Relaxed structures: Ni2NH

One point defect at a time was put into Ni2NH: N vacancy; O interstitial. The perfect cell has 32 atoms. Its lattice was held, and the atoms relaxed.

A neutral N vacancy in Ni2NH (P-4m2), 32-atom cell, relaxed in PBEsol (VASP):
{"group": "I-42m", "cell": {"a": 7.412, "c": 9.381}, "sites": [["H", "4d", 0, 0.5, 0.25], ["H", "4e", 0, 0, 0.264], ["H", "8i", 0.2386, 0.2386, 0.7435], ["N", "2a", 0, 0, 0], ["N", "4c", 0, 0.5, 0], ["N", "8i", 0.2482, 0.2482, 0.997], ["Ni", "8i", 0.1196, 0.1196, 0.6159], ["Ni", "8i", 0.1259, 0.1259, 0.1376], ["Ni", "16j", 0.122, 0.3706, 0.3641]]}

A neutral O interstitial in Ni2NH (P-4m2), 32-atom cell, relaxed in PBEsol (VASP):
{"group": "I-42m", "cell": {"a": 7.412, "c": 9.381}, "sites": [["H", "16j", 0.0015, 0.2413, 0.2449], ["N", "8f", 0, 0.2858, 0], ["N", "8g", 0, 0.245, 0.5], ["Ni", "8i", 0.1243, 0.1243, 0.3641], ["Ni", "8i", 0.1424, 0.1424, 0.8743], ["Ni", "16j", 0.1188, 0.3696, 0.6408], ["O", "2a", 0, 0, 0]]}
